Computed properties of GdAgS2 (R-3m)

This crystal was built from GdTlS2 (R-3m) by replacing Tl by Ag.

The geometry is from PBEsol (VASP, 500 eV cutoff) under symmetry constraints. Values from the hybrid HSE06 (VASP) follow a separate relaxation.

Computing times, on virtual CPUs of a shared Intel Xeon server
Method | k-points | One run
PBEsol (VASP) | 8×8×8 | 3.1 min on 4 CPUs
r2SCAN (VASP) | 8×8×8 | 3.2 min on 8 CPUs
ωB97X (VASP) | 5×5×5 | 16 min on 16 CPUs
HSE06 (VASP) | 4×4×4 | 9.5 min on 16 CPUs
One run is the wall time to compute the 4-atom cell from scratch, at fixed geometry with those k-points, plus any analysis of its bands, orbitals and charges, which differs between methods. Semilocal runs correct the energies, forces and stresses of HSE06 (VASP) for a coarse k-mesh, and a single run's time leaves them out.

The cell's proportions changed by 26% as it relaxed. A machine-learned potential finds that this structure, once disturbed, distorts and gains at least 46 meV per atom. The formation energy's elemental references include the S8 molecule. PBEsol: Without U the 4f levels lie too near the Fermi level. HSE06: An open 4f shell can settle in one of several states. The HSE06 k-mesh is coarse, which can put its gap about 0.05 eV off. The spins were started parallel, and another order may lie lower.

The crystal is trigonal (R-3m). Its primitive cell in fractional coordinates:
a, b, c = 4.027, 4.027, 6.291 Å; α, β, γ = 108.67°, 108.67°, 60°
S 0.2501 0.2501 0.7502
S 0.7499 0.7499 0.2498
Gd 0.5 0.5 0.5
Ag 0 0 0

Method | Band gap (eV) | Formation energy (eV/atom) | Spin moment per atom (μB) | Volume per atom (Å³)
PBEsol | 1.14 | −1.325 | 1.75 | 20.52
HSE06 | 2.75 | −1.443 | 1.75 | 21.91

In PBEsol the valence edge is mainly S p and Ag d; the conduction edge is mainly Gd f. ωB97X typically makes a semiconductor's gap 4.2 eV too wide. The hybrid ωB97X in the program VASP disagrees on the band gap, giving 7.29 eV.

At 0 K, r2SCAN in the program VASP finds no imaginary vibration at the zone centre.